Tetragonal CoPtCuAl6 from first principles

CoPtCuAl6 was modelled from RhPtCuAl6 (P4mm; itself made from Al2Cu by substitution) by replacing Rh by Co.

VASP relaxed the cell in r2SCAN, with PBE PAW potentials (Al, Co, Cu, Pt), a 500 eV cutoff, Gaussian smearing of 0.1 eV. That geometry also served for the hybrid HSE06 (VASP). A copy was also relaxed with the machine-learned potential MACE-MPA-0.

Computing times, on virtual CPUs of a shared Intel Xeon server
Method | k-points | One run
r2SCAN (VASP) | 8×8×4 | not given
r2SCAN (GPAW) | 8×8×4 | 2.7 min on 8 CPUs
TASK (VASP) | 8×8×4 | not given
HSE06 (VASP) | 8×8×4 | not given
MACE-MPA-0 | n/a | under 1 s on 1 CPU
PBEsol+DMFT (w2dynamics) | 8×8×4 | not given
One run is the wall time to compute the 9-atom cell from scratch, at fixed geometry with those k-points, plus any analysis of its bands, orbitals and charges, which differs between methods. HSE06 (VASP) takes its exact exchange from every second k-point along each axis. DMFT's k-points and times are for primitive cells, which can have fewer atoms, and one run covers its bands and all the iterations of its loop.

A machine-learned potential finds that this structure, once disturbed, distorts and gains at least 50 meV per atom. The properties listed below are for a state with no moment on Co. HSE06 tends to make a metal's bands too wide and its moments too large, so a GGA is often nearer to measurement. The density of states is a broadened average over interpolated bands, and can be 20% or more from the value at the Fermi level itself.

Formation energy (eV/atom): r2SCAN gives −0.363, MACE-MPA-0 gives −0.382
Volume per atom (Å³): r2SCAN gives 16.02, MACE-MPA-0 gives 16.22
Bulk modulus (GPa): MACE-MPA-0 gives 121
Density of states at E_F (states/eV per atom): r2SCAN gives 0.46, HSE06 gives 0.34

It has no band gap in r2SCAN. It has none in HSE06 either. The hybrid HSE12s in the program VASP has no result, as it failed a test of convergence. Dynamical mean-field theory (PBEsol+DMFT in w2dynamics; U = 7.3 eV and J = 0.88 eV on Co d) describes the paramagnet at 600 K. Such results depend on U and J. The paramagnet is a Fermi liquid. It has a mass enhancement of 1.1 and no large unscreened d moment.

At 0 K, MACE-MPA-0 finds it unstable, with imaginary vibration in a supercell of 36 atoms (down to 67i cm⁻¹).

The crystal is tetragonal (P4mm). Its primitive cell in extended XYZ format, in Å:
9
Lattice="4.1707 0 0 0 4.1707 0 0 0 8.2862" pbc="T T T"
Al 2.085 0 1.27
Al 0 2.085 1.27
Al 2.085 0 4.191
Al 0 2.085 4.191
Al 2.085 0 6.96
Al 0 2.085 6.96
Cu 0 0 5.605
Co 0 0 8.231
Pt 0 0 2.753